Trigonal Ir5Co7 from first principles

Ir5Co7 was built from Rh5Co7 (P3m1; itself made from Co by substitution) by replacing Rh by Ir.

We optimised the atoms and lattice with plane-wave PBEsol in our DFT code, keeping the symmetry. We then ran the hybrid HSE06 (our DFT code) on the result. For comparison we relaxed it with the machine-learned potential MACE-MPA-0.

Computing times, on virtual CPUs of a shared AMD EPYC server
Method | k-points | One run
PBEsol (our DFT code) | 14×14×1 | 68 s on 2 CPUs
r2SCAN (Quantum ESPRESSO) | 14×14×1 | not given
TM (VASP) | 14×14×1 | not given
HSE06 (our DFT code) | 13×13×1 | 1.8 min on 12 CPUs
MACE-MPA-0 | n/a | under 1 s on 1 CPU
PBEsol+DMFT (w2dynamics) | 14×14×2 | not given
One run is the wall time to compute the 12-atom cell from scratch, at fixed geometry with those k-points, plus any analysis of its bands, orbitals and charges, which differs between methods. DMFT's k-points and times are for primitive cells, which can have fewer atoms, and one run covers its bands and all the iterations of its loop.

HSE06 tends to make a metal's bands too wide and its moments too large, so a GGA is often nearer to measurement. The density of states is a broadened average over interpolated bands, and can be 20% or more from the value at the Fermi level itself. Bulk Ir5Co7 was computed with parallel spins. At its relaxed geometry under PBEsol, the lower of two antiparallel starts ends about 25 meV per magnetic atom lower, so the moment, gap and stability given are not the ground state's.

The crystal is trigonal (P3m1). Its primitive cell in fractional coordinates:
a, b, c = 2.627, 2.627, 24.505 Å; α, β, γ = 90°, 90°, 120°
Co 0.6667 0.3333 0.043
Co 0.6667 0.3333 0.2114
Co 0 0 0.289
Co 0.6667 0.3333 0.3663
Co 0 0 0.6274
Co 0 0 0.7971
Co 0.6667 0.3333 0.8741
Ir 0 0 0.1268
Ir 0 0 0.4507
Ir 0.6667 0.3333 0.5434
Ir 0.6667 0.3333 0.7119
Ir 0 0 0.959

At 0 K, MACE-MPA-0 finds no imaginary vibration at the zone centre. In PBEsol it is unstable against its elements.

Formation energy (eV/atom): PBEsol gives 0.072, MACE-MPA-0 gives 0.043
Spin moment per atom (μB): PBEsol gives 0.95, HSE06 gives 1.42
Volume per atom (Å³): PBEsol gives 12.20, MACE-MPA-0 gives 12.69
Bulk modulus (GPa): MACE-MPA-0 gives 275
Density of states within 0.4 eV of E_F (states/eV per atom): PBEsol gives 1.22, HSE06 gives 0.45

It has no band gap in PBEsol, and the states at the Fermi level are mainly Co d and Ir d. It has none in HSE06 either. Dynamical mean-field theory (PBEsol+DMFT in w2dynamics; U = 7.3 eV and J = 0.88 eV on Co d) describes the paramagnet at 600 K. Such results depend on U and J. The paramagnet is a Fermi liquid. It has a mass enhancement of 2.0 and unscreened d moments of up to 0.9 μB.